Relaxed structures: CuGaO2

Hydrostatic pressure was applied to CuGaO2. The atoms and the lattice relaxed at each pressure.

CuGaO2 (R-3m), at 2.5 GPa, relaxed in r2SCAN (our DFT code):
{"group": "R-3m", "cell": {"a": 2.948, "c": 17.112}, "sites": [["Cu", "3a", 0, 0, 0], ["Ga", "3b", 0, 0, 0.5], ["O", "6c", 0, 0, 0.1077]]}

CuGaO2 (R-3m), at 2.5 GPa, relaxed in PBEsol+D3 (SIESTA):
{"group": "R-3m", "cell": {"a": 2.938, "c": 17.201}, "sites": [["Cu", "3a", 0, 0, 0], ["Ga", "3b", 0, 0, 0.5], ["O", "6c", 0, 0, 0.107]]}

CuGaO2 (R-3m), at 5 GPa, relaxed in r2SCAN (our DFT code):
{"group": "R-3m", "cell": {"a": 2.93, "c": 17.079}, "sites": [["Cu", "3a", 0, 0, 0], ["Ga", "3b", 0, 0, 0.5], ["O", "6c", 0, 0, 0.1076]]}

CuGaO2 (R-3m), at 5 GPa, relaxed in PBEsol+D3 (SIESTA):
{"group": "R-3m", "cell": {"a": 2.92, "c": 17.167}, "sites": [["Cu", "3a", 0, 0, 0], ["Ga", "3b", 0, 0, 0.5], ["O", "6c", 0, 0, 0.1068]]}

CuGaO2 (R-3m), at 7.5 GPa, relaxed in r2SCAN (our DFT code):
{"group": "R-3m", "cell": {"a": 2.914, "c": 17.047}, "sites": [["Cu", "3a", 0, 0, 0], ["Ga", "3b", 0, 0, 0.5], ["O", "6c", 0, 0, 0.1074]]}

CuGaO2 (R-3m), at 7.5 GPa, relaxed in PBEsol (our DFT code):
{"group": "R-3m", "cell": {"a": 2.915, "c": 17.018}, "sites": [["Cu", "3a", 0, 0, 0], ["Ga", "3b", 0, 0, 0.5], ["O", "6c", 0, 0, 0.1071]]}

CuGaO2 (R-3m), at 7.5 GPa, relaxed in PBEsol+D3 (SIESTA):
{"group": "R-3m", "cell": {"a": 2.903, "c": 17.137}, "sites": [["Cu", "3a", 0, 0, 0], ["Ga", "3b", 0, 0, 0.5], ["O", "6c", 0, 0, 0.1066]]}

CuGaO2 (R-3m), at 10 GPa, relaxed in r2SCAN (our DFT code):
{"group": "R-3m", "cell": {"a": 2.898, "c": 17.018}, "sites": [["Cu", "3a", 0, 0, 0], ["Ga", "3b", 0, 0, 0.5], ["O", "6c", 0, 0, 0.1073]]}

CuGaO2 (R-3m), at 10 GPa, relaxed in r2SCAN+D3(BJ)-ATM (our DFT code):
{"group": "R-3m", "cell": {"a": 2.891, "c": 17.009}, "sites": [["Cu", "3a", 0, 0, 0], ["Ga", "3b", 0, 0, 0.5], ["O", "6c", 0, 0, 0.1072]]}

CuGaO2 (R-3m), at 10 GPa, relaxed in PBEsol+D3 (SIESTA):
{"group": "R-3m", "cell": {"a": 2.887, "c": 17.107}, "sites": [["Cu", "3a", 0, 0, 0], ["Ga", "3b", 0, 0, 0.5], ["O", "6c", 0, 0, 0.1065]]}
